Relaxed structures: Zr2TiMoC4

One point defect at a time was put into Zr2TiMoC4: C vacancy (next to 1 Mo, 2 Ti and 3 Zr); Ti vacancy; Zr-on-Ti antisite. The perfect cell has 32 atoms. Its lattice was held, and the atoms relaxed.

Zr2TiMoC4 (C2/m), relaxed in r2SCAN:
{"group": "C2/m", "cell": {"a": 10.603, "b": 3.194, "c": 5.532, "beta": 100.11}, "sites": [["C", "4i", 0.1162, 0.5, 0.3715], ["C", "4i", 0.1169, 0, 0.8726], ["Mo", "2b", 0, 0.5, 0], ["Ti", "2c", 0, 0, 0.5], ["Zr", "4i", 0.2476, 0.5, 0.7491]]}

Zr2TiMoC4 (C2/m), relaxed in PBEsol:
{"group": "C2/m", "cell": {"a": 10.52, "b": 3.168, "c": 5.489, "beta": 100.12}, "sites": [["C", "4i", 0.1158, 0.5, 0.3714], ["C", "4i", 0.1166, 0, 0.8724], ["Mo", "2b", 0, 0.5, 0], ["Ti", "2c", 0, 0, 0.5], ["Zr", "4i", 0.2478, 0.5, 0.7492]]}

A neutral C vacancy (next to 1 Mo, 2 Ti and 3 Zr) in Zr2TiMoC4 (C2/m), 32-atom cell, relaxed in r2SCAN:
31
Lattice="4.3366 -1.5971 5.441 5.3016 4.7912 -0.0062 -0.965 6.3883 5.4472" pbc="T T T"
Zr 2.464 3.197 1.378
C 0.866 1.601 2.017
Ti 4.817 4.802 2.738
Ti 4.799 7.975 2.728
C 3.464 3.19 3.413
C 3.455 6.388 3.417
Zr 1.816 1.639 4.091
Zr 7.178 3.158 4.091
Zr 1.938 4.797 4.076
C 5.704 1.613 4.724
C 5.706 7.979 4.74
C 5.703 4.779 4.751
C 0.392 6.392 4.752
Mo 4.335 3.185 5.362
Mo 4.354 9.555 5.361
Mo 4.367 0.032 5.611
Mo 4.293 6.382 5.557
C 2.971 1.577 6.125
C 8.281 3.22 6.113
C 2.966 4.808 6.147
C 2.97 7.969 6.151
Zr 1.406 6.377 6.738
Zr 6.782 4.79 6.789
Zr 6.808 7.996 6.815
C 5.211 3.217 7.483
C 5.192 6.382 7.457
C 5.209 9.568 7.484
Ti 3.932 4.673 8.119
Ti 3.916 8.098 8.099
C 7.8 7.985 8.858
Zr 6.208 6.383 9.506

A neutral C vacancy (next to 1 Mo, 2 Ti and 3 Zr) in Zr2TiMoC4 (C2/m), 32-atom cell, relaxed in PBEsol:
31
Lattice="4.3023 -1.584 5.3982 5.2599 4.752 -0.0063 -0.9575 6.3359 5.4045" pbc="T T T"
Zr 2.435 3.171 1.366
C 0.861 1.585 2.001
Ti 4.781 4.759 2.716
Ti 4.764 7.914 2.706
C 3.438 3.162 3.388
C 3.435 6.336 3.394
Zr 1.915 4.756 4.047
Zr 1.819 1.623 4.056
Zr 7.119 3.134 4.058
C 5.657 1.595 4.689
C 5.655 4.748 4.712
C 0.388 6.344 4.717
C 5.661 7.906 4.702
Mo 4.291 3.158 5.342
Mo 4.306 9.494 5.339
Mo 4.273 6.325 5.478
Mo 4.34 0.023 5.551
C 2.95 1.568 6.078
C 8.218 3.185 6.068
C 2.946 4.76 6.097
C 2.95 7.912 6.099
Zr 6.73 4.752 6.737
Zr 1.406 6.326 6.689
Zr 6.741 7.928 6.761
C 5.161 3.19 7.419
C 5.151 6.33 7.402
C 5.162 9.491 7.421
Ti 3.879 8.018 8.039
Ti 3.893 4.649 8.056
C 7.739 7.923 8.789
Zr 6.169 6.332 9.433

A neutral Ti vacancy in Zr2TiMoC4 (C2/m), 32-atom cell, relaxed in r2SCAN:
{"group": "P-1", "cell": {"a": 7.139, "b": 7.146, "c": 8.451, "alpha": 65.07, "beta": 75.36, "gamma": 72.54}, "sites": [["C", "2i", 0.0269, 0.7076, 0.3421], ["C", "2i", 0.1162, 0.1483, 0.0306], ["C", "2i", 0.1459, 0.5894, 0.7082], ["C", "2i", 0.226, 0.041, 0.3986], ["C", "2i", 0.283, 0.4534, 0.1086], ["C", "2i", 0.3457, 0.9137, 0.7744], ["C", "2i", 0.401, 0.3328, 0.4726], ["C", "2i", 0.4789, 0.7887, 0.1497], ["Mo", "2i", 0.1303, 0.3772, 0.3559], ["Mo", "2i", 0.3644, 0.1244, 0.1188], ["Ti", "1f", 0.5, 0, 0.5], ["Ti", "2i", 0.2434, 0.2533, 0.7467], ["Zr", "2i", 0.061, 0.9405, 0.6859], ["Zr", "2i", 0.1869, 0.8037, 0.0586], ["Zr", "2i", 0.316, 0.6897, 0.4297], ["Zr", "2i", 0.4211, 0.5589, 0.8141]]}

A neutral Ti vacancy in Zr2TiMoC4 (C2/m), 32-atom cell, relaxed in PBEsol:
{"group": "P-1", "cell": {"a": 7.082, "b": 7.089, "c": 8.383, "alpha": 65.08, "beta": 75.35, "gamma": 72.53}, "sites": [["C", "2i", 0.0254, 0.708, 0.3452], ["C", "2i", 0.1143, 0.1514, 0.0292], ["C", "2i", 0.1455, 0.5877, 0.7107], ["C", "2i", 0.2263, 0.0408, 0.3999], ["C", "2i", 0.282, 0.4519, 0.1077], ["C", "2i", 0.3484, 0.9136, 0.7757], ["C", "2i", 0.4004, 0.3327, 0.4732], ["C", "2i", 0.4787, 0.7884, 0.1498], ["Mo", "2i", 0.1267, 0.3761, 0.3641], ["Mo", "2i", 0.368, 0.1273, 0.1215], ["Ti", "1f", 0.5, 0, 0.5], ["Ti", "2i", 0.2459, 0.2514, 0.7497], ["Zr", "2i", 0.0608, 0.9391, 0.6871], ["Zr", "2i", 0.1855, 0.803, 0.0608], ["Zr", "2i", 0.3163, 0.6901, 0.4304], ["Zr", "2i", 0.4239, 0.5595, 0.8139]]}

A neutral Zr-on-Ti antisite in Zr2TiMoC4 (C2/m), 32-atom cell, relaxed in r2SCAN:
{"group": "P-1", "cell": {"a": 7.139, "b": 7.146, "c": 8.451, "alpha": 65.07, "beta": 75.36, "gamma": 72.54}, "sites": [["C", "2i", 0.0242, 0.7097, 0.3488], ["C", "2i", 0.1044, 0.1565, 0.0275], ["C", "2i", 0.1514, 0.5875, 0.7153], ["C", "2i", 0.2266, 0.0398, 0.4015], ["C", "2i", 0.2816, 0.4581, 0.1011], ["C", "2i", 0.3523, 0.9163, 0.7756], ["C", "2i", 0.3978, 0.3339, 0.4743], ["C", "2i", 0.4767, 0.79, 0.1511], ["Mo", "2i", 0.125, 0.3747, 0.3785], ["Mo", "2i", 0.3777, 0.122, 0.1248], ["Ti", "1f", 0.5, 0, 0.5], ["Ti", "2i", 0.2511, 0.2491, 0.7484], ["Zr", "1c", 0, 0.5, 0], ["Zr", "2i", 0.0653, 0.9422, 0.6844], ["Zr", "2i", 0.1867, 0.8099, 0.0641], ["Zr", "2i", 0.3159, 0.691, 0.4347], ["Zr", "2i", 0.4364, 0.5612, 0.8119]]}

A neutral Zr-on-Ti antisite in Zr2TiMoC4 (C2/m), 32-atom cell, relaxed in PBEsol:
{"group": "P-1", "cell": {"a": 7.082, "b": 7.089, "c": 8.383, "alpha": 65.08, "beta": 75.35, "gamma": 72.53}, "sites": [["C", "2i", 0.0241, 0.7094, 0.3487], ["C", "2i", 0.1048, 0.1567, 0.0273], ["C", "2i", 0.151, 0.5872, 0.7153], ["C", "2i", 0.2269, 0.0401, 0.4012], ["C", "2i", 0.2814, 0.4575, 0.1014], ["C", "2i", 0.3525, 0.9166, 0.7754], ["C", "2i", 0.3977, 0.3335, 0.4745], ["C", "2i", 0.4771, 0.7901, 0.1509], ["Mo", "2i", 0.1251, 0.3746, 0.3779], ["Mo", "2i", 0.3772, 0.1225, 0.1249], ["Ti", "1f", 0.5, 0, 0.5], ["Ti", "2i", 0.2509, 0.2491, 0.7486], ["Zr", "1c", 0, 0.5, 0], ["Zr", "2i", 0.0649, 0.9419, 0.6846], ["Zr", "2i", 0.187, 0.8097, 0.0639], ["Zr", "2i", 0.3158, 0.6907, 0.4345], ["Zr", "2i", 0.436, 0.5615, 0.8117]]}
